Crystal record: Cu2Ti3O8 (C2/m)

The starting structure is a calculated one from the Open Quantum Materials Database.

r2SCAN: meta-GGA DFT (VASP), gave the structure
HSE06: hybrid DFT (VASP), at the r2SCAN geometry
PBEsol: plane-wave DFT (VASP), relaxed for itself
SevenNet-l3i5: machine-learned potential, relaxed for itself

Computing times, on virtual CPUs of a shared Intel Xeon server
Method | k-points | One run
r2SCAN (VASP) | 6×6×6 | not given
r2SCAN (GPAW) | 6×6×6 | 19 min on 8 CPUs
PBEsol (VASP) | 6×6×6 | not given
TASK (VASP) | 6×6×6 | not given
HSE06 (VASP) | 3×3×3 | not given
SevenNet-l3i5 | n/a | 1.1 s on 1 CPU
One run is the wall time to compute the 13-atom cell from scratch, at fixed geometry with those k-points, plus any analysis of its bands, orbitals and charges, which differs between methods. Semilocal runs correct the energies, forces and stresses of HSE06 (VASP) for a coarse k-mesh, and a single run's time leaves them out.

The HSE06 k-mesh is coarse, which can put its gap about 0.1 eV off. The spins were started parallel, and another order may lie lower.

The crystal is monoclinic, C2/m (No. 12), with a = 9.660 Å, b = 5.807 Å, c = 5.123 Å, β = 99.7°. Its sites are O 4i (0.099, 0, 0.354), 4i (0.605, 0, 0.380), 8j (0.378, 0.268, 0.138); Ti 2a (0, 0, 0), 4h (0, 0.263, 1/2); Cu 4i (0.721, 0, 0.052). Ti has 6 O at 1.87 to 2.03 Å; Cu has 5 O at 1.99 to 2.17 Å.

Property | r2SCAN | HSE06 | PBEsol | SevenNet-l3i5
Band gap (eV) | 0.80 | 3.10 | 0.00 | n/a
Formation energy (eV/atom) | −2.487 | n/a | −2.278 | n/a
Spin moment per atom (μB) | 0.15 | 0.15 | 0.15 | n/a
Volume per atom (Å³) | 10.89 | n/a | 10.73 | 11.35
Bulk modulus (GPa) | n/a | n/a | n/a | 114

In r2SCAN the valence edge is mainly Cu d and O p; the conduction edge is mainly Cu d. PBEsol+DMFT in the program w2dynamics has no result, as its Monte Carlo chains kept copper's hole in too low an orbital.

At 0 K, SevenNet-l3i5 finds it unstable, with imaginary vibration in a supercell of 26 atoms (down to 45i cm⁻¹).